Relaxed structures: InBiPCl

In a sheet of InBiPCl, every Cl atom was replaced by F, Br or I. Each began in the structure of InBiPCl, and the atoms and the in-plane lattice relaxed within its symmetry.

A sheet of InBiPCl, relaxed in PBEsol (GPAW):
4
Lattice="3.9681 0 0 -1.9841 3.4365 0 0 0 18.0157" pbc="T T F"
Bi 0 2.291 6.567
P 0 0 8.041
In 1.984 1.145 9.777
Cl 0 2.291 11.314

A sheet of InBiPF, unstable to distortion according to a learned potential, relaxed in PBEsol (GPAW):
4
Lattice="3.808 0 0 -1.904 3.2978 0 0 0 17.5714" pbc="T T F"
Bi 0 2.199 6.379
P 0 0 7.921
In 1.904 1.099 9.939
F 0 2.199 10.813

A sheet of InBiPBr, relaxed in PBEsol (GPAW):
4
Lattice="4.0057 0 0 -2.0029 3.4691 0 0 0 17.9328" pbc="T T F"
Bi 0 2.313 6.568
P 0 0 8.022
In 2.003 1.156 9.728
Br 0 2.313 11.45

A sheet of InBiPI, relaxed in PBEsol (GPAW):
4
Lattice="4.0804 0 0 -2.0402 3.5337 0 0 0 18.0705" pbc="T T F"
Bi 0 2.356 6.629
P 0 0 8.039
In 2.04 1.178 9.714
I 0 2.356 11.658

A sheet of InBiPBr, held on the lattice of InBiPCl, relaxed in PBEsol (GPAW):
4
Lattice="3.9689 0 0 -1.9844 3.4372 0 0 0 18.0157" pbc="T T F"
Bi 0 2.291 6.529
P 0 0 8.001
In 1.984 1.146 9.715
Br 0 2.291 11.455
